Relaxed structures: Ge3Si

In Ge3Si, one Si atom in 12 was replaced by P, Mn or Sn. All runs used one cell of 48 atoms, in which the atoms and the lattice relaxed.

Ge3Si (C2/m), relaxed in r2SCAN:
{"group": "C2/m", "cell": {"a": 13.15, "b": 3.97, "c": 6.864, "beta": 100.03}, "sites": [["Ge", "4i", 0.03, 0, 0.3418], ["Ge", "4i", 0.0347, 0.5, 0.846], ["Ge", "4i", 0.2193, 0, 0.4022], ["Si", "4i", 0.2204, 0.5, 0.9112]]}

P substituting for Si in Ge3Si (C2/m), 1 in 12, relaxed in r2SCAN:
48
Lattice="5.7085 5.9869 -6.4605 5.7085 -5.9869 -6.4605 -8.0064 -5.9869 -6.4623" pbc="T T T"
Ge 1.16 -5.987 -16.555
Si 4.532 -3.998 -16.532
Si 3.452 -5.987 -15.772
Ge 3.423 -5.987 -13.368
Ge 3.421 -2 -13.376
Ge -0.02 -7.992 -13.312
Ge -0.02 -3.981 -13.312
Ge -1.156 -9.98 -12.473
Ge 2.29 -7.982 -12.538
Ge -1.143 -5.987 -12.499
Ge 2.29 -3.992 -12.538
Ge -1.156 -1.994 -12.473
Ge 5.684 -1.977 -12.465
Ge 2.306 0 -12.545
Ge 9.142 0 -12.542
Ge -4.555 -7.98 -10.1
Ge 2.305 -7.974 -10.089
Si -1.202 -5.987 -10.087
Ge -4.555 -3.994 -10.1
Ge 2.305 -4 -10.089
Si -1.177 -1.989 -10.072
Si 5.662 -1.997 -10.057
Ge 2.287 0 -10.083
Si 5.662 1.997 -10.057
Si -2.259 -7.988 -9.321
Ge 1.094 -5.987 -9.308
Si -2.259 -3.986 -9.321
Si 4.591 -3.992 -9.309
Ge 1.115 -2.017 -9.272
Ge 7.963 -1.987 -9.3
P 4.604 0 -9.323
Ge 1.115 2.017 -9.272
Ge 7.963 1.987 -9.3
Ge 1.122 -5.987 -6.853
Ge -2.288 -3.987 -6.916
Ge 4.578 -4 -6.91
Ge 4.569 0 -6.902
Ge 4.578 4 -6.91
Ge -5.728 -5.987 -6.835
Ge 1.111 -2.002 -6.819
Ge 1.111 2.002 -6.819
Ge 3.432 -2.013 -6.096
Ge 3.432 2.013 -6.096
Ge -0.025 -4.01 -6.005
Ge -0.016 0 -6
Si -0.03 0 -3.6
Si -1.117 -1.995 -2.848
Ge 2.263 0 -2.83

P substituting for Si in Ge3Si (C2/m), 1 in 12, relaxed in LDA:
48
Lattice="5.6745 5.9112 -6.4239 5.6745 -5.9112 -6.4239 -7.9517 -5.9112 -6.4196" pbc="T T T"
Ge 1.17 -5.911 -16.458
Si 4.514 -3.947 -16.436
Si 3.439 -5.911 -15.676
Ge 3.407 -5.911 -13.289
Ge 3.402 -1.975 -13.3
Ge -0.012 -7.891 -13.232
Ge -0.012 -3.931 -13.232
Ge 2.278 -7.881 -12.462
Ge 2.278 -3.942 -12.462
Ge 2.292 0 -12.468
Ge 9.088 0 -12.467
Ge -1.144 -9.853 -12.394
Ge -1.131 -5.911 -12.419
Ge -1.144 -1.97 -12.394
Ge 5.648 -1.946 -12.401
Ge -4.521 -7.879 -10.037
Ge 2.294 -7.874 -10.032
Si -1.19 -5.911 -10.028
Ge -4.521 -3.943 -10.037
Ge 2.294 -3.948 -10.032
Si -1.16 -1.964 -10.012
Si 5.642 -1.955 -10.014
Ge 2.279 0 -10.025
Si 5.641 1.955 -10.014
Si -2.244 -7.889 -9.263
Ge 1.089 -5.911 -9.255
Si -2.244 -3.934 -9.263
P 4.57 0 -9.257
Si 4.559 -3.935 -9.248
Ge 1.11 -1.992 -9.214
Ge 7.919 -1.957 -9.245
Ge 1.11 1.992 -9.214
Ge 7.919 1.957 -9.245
Ge -2.273 -3.936 -6.876
Ge 4.555 -3.948 -6.866
Ge 4.545 0 -6.854
Ge 4.555 3.948 -6.866
Ge -5.688 -5.911 -6.792
Ge 1.124 -5.911 -6.821
Ge 1.107 -1.976 -6.78
Ge 1.107 1.976 -6.78
Ge 3.407 -1.988 -6.053
Ge 3.407 1.988 -6.053
Ge -0.026 -3.965 -5.977
Ge -0.018 0 -5.963
Si -0.023 0 -3.582
Si -1.116 -1.976 -2.824
Ge 2.25 0 -2.81

Mn substituting for Si in Ge3Si (C2/m), 1 in 12, spin-polarized, relaxed in r2SCAN:
48
Lattice="5.7164 5.9859 -6.4775 5.7164 -5.9859 -6.4775 -8.0088 -5.9859 -6.4715" pbc="T T T"
Ge 1.144 -5.986 -16.572
Si 4.525 -3.989 -16.572
Si 3.446 -5.986 -15.804
Ge 3.427 -5.986 -13.4
Ge 3.437 -1.997 -13.395
Ge -0.022 -7.98 -13.338
Ge -0.022 -3.991 -13.338
Ge 2.291 -7.98 -12.56
Ge 2.291 -3.991 -12.56
Ge 2.295 0 -12.561
Ge -1.159 -9.975 -12.499
Ge -1.163 -5.986 -12.49
Ge -1.159 -1.997 -12.499
Ge 5.713 -2.012 -12.49
Ge 9.154 0 -12.549
Ge -4.538 -7.972 -10.107
Ge 2.31 -7.98 -10.105
Si -1.162 -5.986 -10.082
Ge -4.538 -3.999 -10.107
Ge 2.31 -3.992 -10.105
Si 5.684 -2.095 -10.093
Si -1.192 -1.997 -10.095
Ge 2.319 0 -10.107
Si 5.684 2.095 -10.093
Mn 4.684 0 -9.4
Si -2.253 -7.973 -9.324
Ge 1.119 -5.986 -9.299
Si -2.253 -3.999 -9.324
Si 4.605 -4.03 -9.332
Ge 1.106 -1.99 -9.329
Ge 7.963 -2.011 -9.321
Ge 1.106 1.99 -9.329
Ge 7.963 2.011 -9.321
Ge -5.74 -5.986 -6.864
Ge -2.28 -3.989 -6.918
Ge 4.571 -3.996 -6.927
Ge 1.135 -1.986 -6.883
Ge 4.577 0 -6.943
Ge 1.135 1.986 -6.883
Ge 4.571 3.996 -6.927
Ge 1.124 -5.986 -6.841
Ge 3.441 -1.992 -6.089
Ge 3.441 1.992 -6.089
Ge -0.003 -3.974 -6.012
Ge -0.009 0 -6.03
Si -0.04 0 -3.624
Si -1.112 -1.955 -2.855
Ge 2.254 0 -2.851

Mn substituting for Si in Ge3Si (C2/m), 1 in 12, spin-polarized, relaxed in LDA:
48
Lattice="5.6635 5.9238 -6.4032 5.6635 -5.9238 -6.4032 -7.9243 -5.9238 -6.3881" pbc="T T T"
Ge 1.146 -5.924 -16.375
Si 4.497 -3.951 -16.372
Si 3.425 -5.924 -15.616
Ge -0.012 -7.9 -13.183
Ge 3.404 -5.924 -13.234
Ge -0.012 -3.947 -13.183
Ge 3.408 -1.972 -13.231
Ge 2.277 -7.898 -12.413
Ge -1.163 -5.924 -12.386
Ge 2.277 -3.949 -12.413
Ge 2.297 0 -12.373
Ge 9.064 0 -12.411
Ge -1.137 -9.871 -12.35
Ge -1.137 -1.977 -12.35
Ge 5.657 -1.975 -12.334
Ge -4.485 -7.886 -9.99
Ge 2.292 -7.897 -9.984
Si -1.165 -5.924 -9.989
Ge -4.485 -3.962 -9.99
Ge 2.292 -3.951 -9.984
Si -1.166 -1.973 -9.969
Si 5.612 -2.023 -9.949
Ge 2.366 0 -9.919
Si 5.612 2.023 -9.949
Mn 4.647 0 -9.32
Si -2.224 -7.892 -9.21
Ge 1.101 -5.924 -9.208
Si -2.224 -3.956 -9.21
Si 4.56 -3.981 -9.218
Ge 1.107 -1.973 -9.204
Ge 7.89 -1.986 -9.223
Ge 1.107 1.973 -9.204
Ge 7.89 1.986 -9.223
Ge 4.513 0 -6.97
Ge -5.664 -5.924 -6.752
Ge 1.111 -5.924 -6.772
Ge -2.255 -3.952 -6.827
Ge 4.53 -3.955 -6.841
Ge 1.123 -1.973 -6.782
Ge 1.123 1.973 -6.782
Ge 4.53 3.955 -6.841
Ge 3.414 -1.965 -6.033
Ge -0.002 0 -5.952
Ge 3.414 1.965 -6.033
Ge -0.007 -3.949 -5.931
Si -0.025 0 -3.571
Si -1.104 -1.943 -2.815
Ge 2.247 0 -2.801

Sn substituting for Si in Ge3Si (C2/m), 1 in 12, relaxed in r2SCAN:
48
Lattice="5.7403 5.9816 -6.503 5.7403 -5.9816 -6.503 -8.0449 -5.9816 -6.4994" pbc="T T T"
Ge 1.166 -5.982 -16.65
Si 4.526 -3.975 -16.642
Si 3.46 -5.982 -15.87
Ge 3.441 -5.982 -13.461
Ge 3.449 -1.999 -13.451
Ge -0.024 -7.973 -13.378
Ge -0.024 -3.99 -13.378
Ge 2.276 0 -12.665
Ge -1.167 -9.97 -12.551
Ge 2.299 -7.972 -12.615
Ge 2.299 -3.991 -12.615
Ge -1.167 -1.993 -12.551
Ge 5.75 -2.021 -12.589
Ge 9.204 0 -12.611
Ge -1.138 -5.982 -12.497
Ge 2.325 -7.979 -10.156
Ge 2.325 -3.984 -10.156
Si 5.791 -2.128 -10.193
Ge 2.166 0 -10.232
Si 5.791 2.128 -10.193
Ge -4.563 -7.97 -10.122
Si -1.149 -5.982 -10.098
Ge -4.563 -3.994 -10.122
Si -1.214 -2.007 -10.139
Si -2.269 -7.961 -9.359
Si -2.269 -4.002 -9.359
Si 4.623 -4.014 -9.373
Ge 1.078 -2.005 -9.379
Sn 4.619 0 -9.371
Ge 1.078 2.005 -9.379
Ge 1.143 -5.982 -9.333
Ge 8.039 -2.009 -9.337
Ge 8.039 2.009 -9.337
Ge 4.6 -3.983 -6.955
Ge 4.6 3.983 -6.955
Ge -5.781 -5.982 -6.917
Ge 1.149 -5.982 -6.877
Ge -2.291 -3.982 -6.948
Ge 1.143 -1.974 -6.924
Ge 1.143 1.974 -6.924
Ge 4.603 0 -6.782
Ge 0.01 -3.961 -6.086
Ge 3.441 -2.011 -6.074
Ge -0.018 0 -6.064
Ge 3.441 2.011 -6.074
Si -0.049 0 -3.649
Si -1.117 -1.968 -2.87
Ge 2.243 0 -2.869

Sn substituting for Si in Ge3Si (C2/m), 1 in 12, relaxed in LDA:
48
Lattice="5.6855 5.9302 -6.4427 5.6855 -5.9302 -6.4427 -7.9682 -5.9302 -6.4391" pbc="T T T"
Ge 1.155 -5.93 -16.495
Si 4.481 -3.941 -16.487
Si 3.428 -5.93 -15.723
Ge -0.025 -7.904 -13.253
Ge 3.408 -5.93 -13.336
Ge -0.025 -3.957 -13.253
Ge 3.416 -1.983 -13.326
Ge 2.256 0 -12.55
Ge 2.277 -7.904 -12.498
Ge 2.278 -3.957 -12.498
Ge 5.696 -2.003 -12.474
Ge 9.118 0 -12.493
Ge -1.155 -9.885 -12.435
Ge -1.126 -5.93 -12.38
Ge -1.155 -1.975 -12.435
Ge 2.302 -7.912 -10.062
Ge 2.302 -3.949 -10.062
Si 5.737 -2.109 -10.099
Ge 2.144 0 -10.14
Si 5.737 2.109 -10.099
Ge -4.521 -7.9 -10.027
Si -1.135 -5.93 -10.003
Ge -4.521 -3.96 -10.027
Si -1.205 -1.99 -10.045
Si -2.247 -7.891 -9.273
Si -2.247 -3.969 -9.273
Si 4.577 -3.978 -9.285
Ge 1.067 -1.988 -9.293
Sn 4.574 0 -9.284
Ge 1.067 1.988 -9.293
Ge 1.136 -5.93 -9.245
Ge 7.964 -1.99 -9.249
Ge 7.964 1.99 -9.249
Ge -5.726 -5.93 -6.855
Ge -2.269 -3.947 -6.883
Ge 4.556 -3.949 -6.889
Ge 1.132 -1.957 -6.861
Ge 1.132 1.957 -6.861
Ge 4.556 3.949 -6.889
Ge 1.138 -5.93 -6.812
Ge 4.557 0 -6.717
Ge 0.011 -3.927 -6.031
Ge 3.408 -1.995 -6.017
Ge -0.018 0 -6.008
Ge 3.408 1.995 -6.017
Si -0.052 0 -3.616
Si -1.108 -1.952 -2.842
Ge 2.219 0 -2.845
